Relaxed structures: Ga2AlBAs4

Films of Ga2AlBAs4 with (010) faces were cut to different thicknesses. Each has the bulk's composition, and bare surfaces. Indices refer to the conventional cell of the ordered crystal (Cm). The in-plane lattice was held at the bulk's, and all atoms relaxed.

Ga2AlBAs4 (Cm), relaxed in HSE06:
{"group": "Cm", "cell": {"a": 12.774, "b": 3.84, "c": 6.738, "beta": 99.52}, "sites": [["Al", "2a", 0.0006, 0.5, 0.4982], ["As", "2a", 0.1662, 0, 0.0566], ["As", "2a", 0.1935, 0.5, 0.5643], ["As", "2a", 0.4407, 0.5, 0.2797], ["As", "2a", 0.4482, 0, 0.8445], ["B", "2a", 0.0007, 0, 0.0044], ["Ga", "2a", 0.2462, 0.5, 0.2383], ["Ga", "2a", 0.2538, 0, 0.764]]}

Ga2AlBAs4 (Cm), relaxed in r2SCAN+rVV10:
{"group": "Cm", "cell": {"a": 12.723, "b": 3.829, "c": 6.713, "beta": 99.54}, "sites": [["Al", "2a", 0.0004, 0.5, 0.4982], ["As", "2a", 0.1669, 0, 0.0568], ["As", "2a", 0.1937, 0.5, 0.5644], ["As", "2a", 0.4403, 0.5, 0.2803], ["As", "2a", 0.4479, 0, 0.8435], ["B", "2a", 0.0008, 0, 0.0045], ["Ga", "2a", 0.2462, 0.5, 0.2385], ["Ga", "2a", 0.2539, 0, 0.7638]]}

The (010) surface of Ga2AlBAs4 (Cm), 3.8 Å film, relaxed in HSE06:
16
Lattice="6.7359 -0.0014 0 -2.1131 12.5923 0 0 0 14.914" pbc="T T F"
As 3.195 2.291 5.925
As 0.791 5.562 6.36
As -1.168 8.264 6.422
As 3.519 11.739 6.543
Al 3.515 0.217 7.116
Ga 1.294 3.277 7.058
B -0.886 6.386 7.182
Ga 3.708 9.482 7.419
Ga 4.765 3.186 7.495
B 0.17 0.089 7.732
Al 2.458 6.513 7.798
Ga 0.238 9.573 7.856
As 4.575 5.443 8.371
As -0.112 1.967 8.492
As -0.265 11.858 8.554
As 2.139 8.587 8.989

The (010) surface of Ga2AlBAs4 (Cm), 3.8 Å film, relaxed in PBEsol:
16
Lattice="6.7207 -0.0003 0 -2.1062 12.5558 0 0 0 14.914" pbc="T T F"
As 3.18 2.285 5.918
As 0.782 5.546 6.34
As -1.166 8.235 6.423
As 3.516 11.699 6.538
Al 3.514 0.225 7.14
Ga 1.293 3.276 7.067
B -0.88 6.365 7.185
Ga 3.705 9.452 7.434
Ga 4.758 3.175 7.48
B 0.173 0.087 7.729
Al 2.46 6.503 7.774
Ga 0.24 9.554 7.847
As 4.569 5.421 8.376
As -0.113 1.958 8.491
As -0.271 11.824 8.574
As 2.127 8.563 8.996

The (010) surface of Ga2AlBAs4 (Cm), 3.8 Å film, relaxed in r2SCAN:
16
Lattice="6.7269 -0.0008 0 -2.1092 12.5824 0 0 0 14.914" pbc="T T F"
As 3.187 2.288 5.939
As 0.795 5.555 6.354
As -1.166 8.265 6.428
As 3.515 11.726 6.554
Al 3.511 0.214 7.121
Ga 1.29 3.28 7.058
B -0.882 6.381 7.175
Ga 3.702 9.473 7.419
Ga 4.757 3.181 7.495
B 0.173 0.09 7.739
Al 2.457 6.505 7.793
Ga 0.236 9.571 7.856
As 4.569 5.434 8.36
As -0.111 1.974 8.486
As -0.259 11.846 8.56
As 2.133 8.579 8.975

The (010) surface of Ga2AlBAs4 (Cm), 3.8 Å film, relaxed in r2SCAN+rVV10:
16
Lattice="6.7132 -0.0011 0 -2.1054 12.5471 0 0 0 14.914" pbc="T T F"
As 3.18 2.283 5.938
As 0.794 5.537 6.35
As -1.166 8.243 6.422
As 3.509 11.693 6.547
Al 3.505 0.212 7.122
Ga 1.287 3.27 7.063
B -0.88 6.363 7.174
Ga 3.693 9.447 7.417
Ga 4.746 3.173 7.497
B 0.173 0.09 7.74
Al 2.452 6.486 7.792
Ga 0.235 9.543 7.851
As 4.562 5.42 8.367
As -0.113 1.969 8.492
As -0.259 11.811 8.564
As 2.127 8.557 8.976

The (010) surface of Ga2AlBAs4 (Cm), 5.7 Å film, relaxed in HSE06:
24
Lattice="6.7359 -0.0014 0 -2.1131 12.5923 0 0 0 16.828" pbc="T T F"
As 3.399 2.492 6.14
As -0.972 8.295 6.24
As 0.84 5.6 6.292
As 3.748 11.953 6.482
Al 3.567 0.18 6.826
Ga 1.2 3.242 6.798
Ga 3.75 9.537 6.8
B -0.901 6.397 6.998
As -0.138 1.984 8.414
Ga 4.358 3.029 8.414
As 4.578 5.541 8.414
Al 2.078 6.177 8.414
As 2.194 8.598 8.414
Ga -0.136 9.273 8.414
As -0.195 11.777 8.414
B 4.526 12.473 8.414
B -0.901 6.397 9.83
Al 3.567 0.18 10.002
Ga 1.2 3.242 10.03
Ga 3.75 9.537 10.028
As 3.748 11.953 10.346
As 0.84 5.6 10.536
As -0.972 8.295 10.588
As 3.399 2.492 10.688

The (010) surface of Ga2AlBAs4 (Cm), 5.7 Å film, relaxed in PBEsol:
24
Lattice="6.7207 -0.0003 0 -2.1062 12.5558 0 0 0 16.828" pbc="T T F"
As 3.398 2.505 6.14
As -0.964 8.264 6.241
As 0.825 5.586 6.282
As 3.767 11.926 6.477
Al 3.577 0.19 6.844
Ga 1.201 3.237 6.817
Ga 3.751 9.514 6.819
B -0.903 6.377 7.011
As -0.145 1.968 8.414
Ga 4.334 3.011 8.414
As 4.562 5.523 8.414
Al 2.049 6.136 8.414
As 2.179 8.567 8.414
Ga -0.156 9.238 8.414
As -0.195 11.738 8.414
B 4.514 12.427 8.414
B -0.903 6.377 9.817
Al 3.577 0.19 9.984
Ga 1.201 3.237 10.011
Ga 3.751 9.514 10.009
As 3.767 11.926 10.351
As 0.825 5.586 10.547
As -0.964 8.264 10.587
As 3.398 2.505 10.688

The (010) surface of Ga2AlBAs4 (Cm), 5.7 Å film, relaxed in r2SCAN:
24
Lattice="6.7269 -0.0008 0 -2.1092 12.5824 0 0 0 16.828" pbc="T T F"
As 3.394 2.493 6.147
As -0.978 8.297 6.246
As 0.844 5.589 6.292
As 3.742 11.934 6.473
Al 3.563 0.177 6.814
Ga 1.202 3.24 6.801
Ga 3.738 9.529 6.804
B -0.897 6.393 6.989
As -0.135 1.989 8.414
Ga 4.357 3.029 8.414
As 4.577 5.539 8.414
Al 2.08 6.169 8.414
As 2.184 8.59 8.414
Ga -0.141 9.274 8.414
As -0.182 11.769 8.414
B 4.519 12.462 8.414
B -0.897 6.393 9.839
Al 3.563 0.177 10.014
Ga 1.202 3.24 10.027
Ga 3.738 9.529 10.024
As 3.742 11.934 10.355
As 0.844 5.589 10.536
As -0.978 8.297 10.582
As 3.394 2.493 10.681

The (010) surface of Ga2AlBAs4 (Cm), 5.7 Å film, relaxed in r2SCAN+rVV10:
24
Lattice="6.7132 -0.0011 0 -2.1054 12.5471 0 0 0 16.828" pbc="T T F"
As 3.392 2.491 6.148
As -0.976 8.277 6.246
As 0.845 5.573 6.292
As 3.738 11.902 6.474
Al 3.555 0.176 6.813
Ga 1.2 3.229 6.803
Ga 3.727 9.501 6.806
B -0.895 6.374 6.989
As -0.135 1.983 8.414
Ga 4.346 3.019 8.414
As 4.567 5.522 8.414
Al 2.076 6.147 8.414
As 2.175 8.567 8.414
Ga -0.148 9.247 8.414
As -0.184 11.734 8.414
B 4.508 12.425 8.414
B -0.895 6.374 9.839
Al 3.555 0.176 10.015
Ga 1.2 3.229 10.025
Ga 3.727 9.501 10.022
As 3.738 11.902 10.354
As 0.845 5.573 10.536
As -0.976 8.277 10.582
As 3.392 2.491 10.68

The (010) surface of Ga2AlBAs4 (Cm), 7.7 Å film, relaxed in HSE06:
32
Lattice="6.7359 -0.0014 0 -2.1131 12.5923 0 0 0 18.742" pbc="T T F"
As 3.417 2.49 6.02
As -0.999 8.273 6.2
As 0.868 5.614 6.331
As 3.716 11.957 6.58
Al 3.564 0.246 6.915
Ga 1.297 3.267 6.874
Ga 3.789 9.545 6.941
B -0.863 6.424 7.062
Ga 4.477 3.111 8.174
Ga -0.087 9.317 8.267
As -0.07 2.033 8.444
Al 2.194 6.219 8.35
As -0.19 11.789 8.385
B 4.562 12.523 8.435
As 4.657 5.577 8.479
As 2.225 8.641 8.523
As 3.282 2.345 10.219
B 5.619 6.227 10.307
As -1.127 8.329 10.298
As 3.6 11.873 10.263
As 0.867 5.493 10.357
Al 1.138 12.515 10.392
Ga 0.969 3.021 10.475
Ga 3.42 9.407 10.568
B 0.193 0.127 11.68
Ga 4.846 3.249 11.801
Al 2.507 6.542 11.827
Ga 0.24 9.563 11.868
As 4.773 5.661 12.162
As -0.188 11.911 12.411
As 0.058 1.977 12.542
As 2.361 8.786 12.723

The (010) surface of Ga2AlBAs4 (Cm), 7.7 Å film, relaxed in PBEsol:
32
Lattice="6.7207 -0.0003 0 -2.1062 12.5558 0 0 0 18.742" pbc="T T F"
As 3.417 2.501 6.023
As -0.986 8.239 6.196
As 0.86 5.6 6.325
As 3.719 11.928 6.59
Ga 1.304 3.264 6.9
Al 3.565 0.265 6.953
Ga 3.801 9.518 6.968
B -0.862 6.401 7.066
Ga 4.462 3.102 8.18
Ga -0.099 9.287 8.265
Al 2.185 6.185 8.352
As -0.199 11.75 8.389
B 4.548 12.485 8.444
As -0.074 2.023 8.452
As 4.648 5.561 8.477
As 2.213 8.613 8.526
As 3.267 2.335 10.216
B 5.601 6.207 10.298
As -1.128 8.301 10.29
As 3.595 11.839 10.265
As 0.854 5.473 10.353
Al 1.132 12.463 10.39
Ga 0.955 3.009 10.477
Ga 3.409 9.38 10.562
B 0.191 0.123 11.676
Ga 4.854 3.24 11.774
Al 2.512 6.543 11.789
Ga 0.251 9.542 11.842
As 4.772 5.65 12.152
As -0.194 11.878 12.417
As 0.067 1.961 12.546
As 2.364 8.779 12.719

The (010) surface of Ga2AlBAs4 (Cm), 7.7 Å film, relaxed in r2SCAN:
32
Lattice="6.7269 -0.0008 0 -2.1092 12.5824 0 0 0 18.742" pbc="T T F"
As 3.412 2.49 6.034
As -0.996 8.275 6.211
As 0.869 5.602 6.327
As 3.713 11.941 6.572
Al 3.56 0.239 6.901
Ga 1.293 3.264 6.871
Ga 3.784 9.538 6.94
B -0.862 6.414 7.053
Ga 4.467 3.106 8.186
Al 2.193 6.215 8.341
Ga -0.088 9.317 8.273
As -0.07 2.039 8.441
As -0.177 11.782 8.388
B 4.559 12.515 8.43
As 4.648 5.569 8.469
As 2.22 8.636 8.512
As 3.275 2.345 10.23
B 5.613 6.224 10.312
As -1.125 8.33 10.301
As 3.593 11.861 10.273
As 0.877 5.49 10.354
Al 1.139 12.507 10.401
Ga 0.966 3.026 10.469
Ga 3.413 9.397 10.556
B 0.192 0.123 11.689
Ga 4.839 3.247 11.802
Al 2.506 6.53 11.841
Ga 0.238 9.556 11.871
As 4.768 5.65 12.17
As -0.186 11.893 12.415
As 0.059 1.984 12.531
As 2.357 8.782 12.708

The (010) surface of Ga2AlBAs4 (Cm), 7.7 Å film, relaxed in r2SCAN+rVV10:
32
Lattice="6.7132 -0.0011 0 -2.1054 12.5471 0 0 0 18.742" pbc="T T F"
As 3.407 2.488 6.036
As -0.995 8.254 6.211
As 0.869 5.586 6.329
As 3.708 11.909 6.574
Al 3.553 0.238 6.902
Ga 1.291 3.254 6.879
Ga 3.775 9.511 6.945
B -0.861 6.396 7.055
Ga 4.457 3.096 8.189
Al 2.19 6.194 8.341
Ga -0.092 9.291 8.272
As -0.072 2.034 8.447
As -0.177 11.748 8.391
B 4.548 12.479 8.433
As 4.638 5.552 8.471
As 2.213 8.612 8.515
As 3.265 2.338 10.227
B 5.601 6.205 10.309
As -1.124 8.307 10.295
As 3.586 11.826 10.271
As 0.875 5.474 10.351
Al 1.137 12.468 10.401
Ga 0.96 3.017 10.47
Ga 3.404 9.369 10.553
B 0.192 0.123 11.687
Ga 4.828 3.238 11.797
Al 2.5 6.512 11.84
Ga 0.238 9.527 11.863
As 4.761 5.636 12.168
As -0.184 11.859 12.413
As 0.058 1.98 12.531
As 2.355 8.762 12.706

The (010) surface of Ga2AlBAs4 (Cm), 9.6 Å film, relaxed in HSE06:
40
Lattice="6.7359 -0.0014 0 -2.1131 12.5923 0 0 0 20.656" pbc="T T F"
As 3.458 2.529 6.081
As -0.959 8.274 6.212
As 0.849 5.608 6.317
As 3.75 11.992 6.623
Ga 1.301 3.27 6.848
Al 3.59 0.27 6.923
Ga 3.833 9.575 6.865
B -0.858 6.429 7.092
Ga 4.485 3.118 8.274
Al 2.184 6.227 8.336
Ga -0.067 9.324 8.296
As -0.063 2.028 8.394
As 2.239 8.641 8.368
As -0.168 11.801 8.38
As 4.649 5.588 8.523
B 4.587 12.53 8.498
As 3.324 2.393 10.328
Ga 0.986 3.076 10.328
As 0.891 5.522 10.328
B 5.628 6.251 10.328
As -1.081 8.359 10.328
Ga 3.458 9.425 10.328
As 3.664 11.895 10.328
Al 1.215 12.53 10.328
As 4.649 5.588 12.133
B 4.587 12.53 12.158
As -0.063 2.028 12.262
Al 2.184 6.227 12.32
As 2.239 8.641 12.288
As -0.168 11.801 12.276
Ga 4.485 3.118 12.382
Ga -0.067 9.324 12.36
B -0.858 6.429 13.564
Al 3.59 0.27 13.733
Ga 1.301 3.27 13.808
Ga 3.833 9.575 13.791
As 3.75 11.992 14.033
As 0.849 5.608 14.339
As -0.959 8.274 14.444
As 3.458 2.529 14.575

The (010) surface of Ga2AlBAs4 (Cm), 9.6 Å film, relaxed in PBEsol:
40
Lattice="6.7207 -0.0003 0 -2.1062 12.5558 0 0 0 20.656" pbc="T T F"
As 3.463 2.545 6.09
As -0.946 8.241 6.216
As 0.835 5.593 6.315
As 3.758 11.969 6.635
Ga 1.311 3.268 6.878
Ga 3.848 9.556 6.897
Al 3.594 0.291 6.962
B -0.858 6.407 7.106
Ga 4.473 3.108 8.285
Al 2.171 6.196 8.338
Ga -0.077 9.291 8.303
As -0.064 2.017 8.4
As 2.228 8.614 8.367
As -0.174 11.761 8.383
As 4.637 5.571 8.529
B 4.577 12.49 8.511
As 3.311 2.386 10.328
Ga 0.978 3.069 10.328
As 0.877 5.506 10.328
B 5.607 6.23 10.328
As -1.085 8.329 10.328
Ga 3.444 9.394 10.328
As 3.661 11.857 10.328
Al 1.217 12.481 10.328
As 4.637 5.571 12.127
B 4.577 12.49 12.145
As -0.064 2.017 12.256
Al 2.171 6.196 12.318
As 2.228 8.614 12.289
As -0.174 11.761 12.273
Ga 4.473 3.108 12.371
Ga -0.077 9.291 12.353
B -0.858 6.407 13.55
Al 3.594 0.291 13.694
Ga 1.311 3.268 13.778
Ga 3.848 9.556 13.759
As 3.758 11.969 14.021
As 0.835 5.593 14.341
As -0.946 8.241 14.44
As 3.463 2.545 14.566

The (010) surface of Ga2AlBAs4 (Cm), 9.6 Å film, relaxed in r2SCAN:
40
Lattice="6.7269 -0.0008 0 -2.1092 12.5824 0 0 0 20.656" pbc="T T F"
As 3.453 2.531 6.092
As -0.96 8.278 6.221
As 0.853 5.598 6.316
As 3.744 11.973 6.609
Ga 1.301 3.269 6.85
Al 3.586 0.264 6.906
Ga 3.824 9.568 6.872
B -0.855 6.422 7.083
Ga 4.479 3.115 8.28
Al 2.183 6.221 8.333
Ga -0.067 9.322 8.3
As -0.062 2.034 8.394
As 2.233 8.634 8.37
As -0.158 11.792 8.377
As 4.642 5.581 8.514
B 4.581 12.52 8.489
As 3.32 2.393 10.328
Ga 0.987 3.071 10.328
As 0.899 5.513 10.328
B 5.625 6.249 10.328
As -1.081 8.362 10.328
Ga 3.45 9.417 10.328
As 3.654 11.881 10.328
Al 1.213 12.522 10.328
As 4.642 5.581 12.142
B 4.581 12.52 12.167
As -0.062 2.034 12.262
Al 2.183 6.221 12.323
As 2.233 8.634 12.286
As -0.158 11.792 12.279
Ga 4.479 3.115 12.376
Ga -0.067 9.322 12.356
B -0.855 6.422 13.573
Al 3.586 0.264 13.75
Ga 1.301 3.269 13.806
Ga 3.824 9.568 13.784
As 3.744 11.973 14.047
As 0.853 5.598 14.34
As -0.96 8.278 14.435
As 3.453 2.531 14.564

The (010) surface of Ga2AlBAs4 (Cm), 9.6 Å film, relaxed in r2SCAN+rVV10:
40
Lattice="6.7132 -0.0011 0 -2.1054 12.5471 0 0 0 20.656" pbc="T T F"
As 3.45 2.53 6.097
As -0.958 8.257 6.225
As 0.853 5.581 6.32
As 3.739 11.942 6.613
Al 3.579 0.264 6.909
Ga 1.299 3.259 6.859
Ga 3.815 9.541 6.88
B -0.853 6.404 7.088
Ga 4.47 3.106 8.286
Al 2.179 6.2 8.337
Ga -0.072 9.296 8.305
As -0.062 2.028 8.4
As 2.224 8.609 8.375
As -0.158 11.758 8.382
As 4.633 5.564 8.519
B 4.571 12.483 8.495
As 3.312 2.386 10.328
Ga 0.984 3.064 10.328
As 0.896 5.498 10.328
B 5.612 6.229 10.328
As -1.082 8.338 10.328
Ga 3.44 9.389 10.328
As 3.647 11.846 10.328
Al 1.212 12.484 10.328
As 4.633 5.564 12.137
B 4.571 12.483 12.161
As -0.062 2.028 12.256
Al 2.179 6.2 12.319
As 2.224 8.609 12.281
As -0.158 11.758 12.274
Ga 4.47 3.106 12.371
Ga -0.072 9.296 12.351
B -0.853 6.404 13.568
Al 3.579 0.264 13.747
Ga 1.299 3.259 13.797
Ga 3.815 9.541 13.776
As 3.739 11.942 14.043
As 0.853 5.581 14.336
As -0.958 8.257 14.431
As 3.45 2.53 14.559
